Crystal record: Tm2Co5Sn9 (I4/mmm)

The starting structure is that of Sm2Ru5Ga9 (I4/mmm), with Sm replaced by Tm, Ru replaced by Co, and Ga replaced by Sn.

Method
VASP relaxed the atoms and the lattice in PBE, with PBE PAW potentials (Co, Sn_d, Tm_3), a 520 eV cutoff, Gaussian smearing of 0.1 eV and 4×4×4 k-points along the computed cell's own vectors. The spins are collinear and spin–orbit coupling is left out, so no moment has an orbital part. An atom's moment is the part within a sphere round it, so the atoms' moments needn't add up to the cell's. In a test, such moments on V to Ni lay typically 0.2 to 0.4 μB from measured ordered moments. In a test, a search of spin orders like the one below ended with antiparallel spins for three in four known antiferromagnets, and with parallel ones for seven in eight ferromagnets.

Computing times, on virtual CPUs of a shared server
Method | k-points | Work | Runs | Total CPU time
PBE (VASP) | 4×4×4 | 1 cell of 16 atoms, relaxed | 5 | 2.1 h
A total includes any relaxation, mostly from another method's geometry, and further runs for band edges, spin states, other properties or references, whose cells and meshes can differ.

A machine-learned potential finds that the relaxed structure, once disturbed, distorts and gains about 6 meV per atom or more. The atoms moved far, or the cell changed much in shape, as it relaxed. So its bonds may not be those of the starting structure. The 4f electrons of Tm are frozen in the core, as in Tm³⁺, so no computed moment includes theirs. By Hund's rules the free ion has 7 μB, from spin and orbit together, and a crystal's field can lower that. The PBE formation energy is against the pure elements, each relaxed by the same method, and has no fitted corrections. In a test on known compounds, such values lay typically 0.05 eV per atom from measured enthalpies, and over 0.18 in one case of ten. It doesn't show whether the crystal is stable against other compounds.

Results
Property | Method and value
Net spin moment of the 16-atom cell, without the 4f electrons of Tm | PBE gives 4.25 μB
Formation energy | PBE gives −0.040 eV/atom
Volume | PBE gives 19.52 Å³ per atom

In PBE the state given has parallel spins, and no gap or one of under 0.1 eV. Its spins started with sizes of 2.5 μB on Co. The crystal was first relaxed from a start with parallel spins, and two other patterns of signs were then tried at that geometry. The first state is the one given. The nearest other had antiparallel spins that don't cancel, with a net moment of 1.10 μB for this cell, and lay 13 meV per atom of Co above it. An order that wasn't tried may lie lower. The relaxation kept the symmetry of the atoms and their starting spins. Any distortions of under 0.02 Å were then averaged out.

Structure
The crystal is tetragonal, I4/mmm (No. 139), with a = 6.310 Å, c = 15.690 Å. These and the sites are of the conventional cell, and the computed one has 16 atoms.

Element | Site | Position | Spin moment in PBE, without the 4f electrons of Tm (μB)
Co | 4e | 0, 0, 0.2584 | 0.76
Co | 4d | 0, 1/2, 1/4 | 0.70
Co | 2a | 0, 0, 0 | 1.61
Sn | 16m | 0.2415, 0.2415, 0.1478 | 0.00
Sn | 2b | 0, 0, 1/2 | −0.04
Tm | 4c | 0, 1/2, 0 | −0.04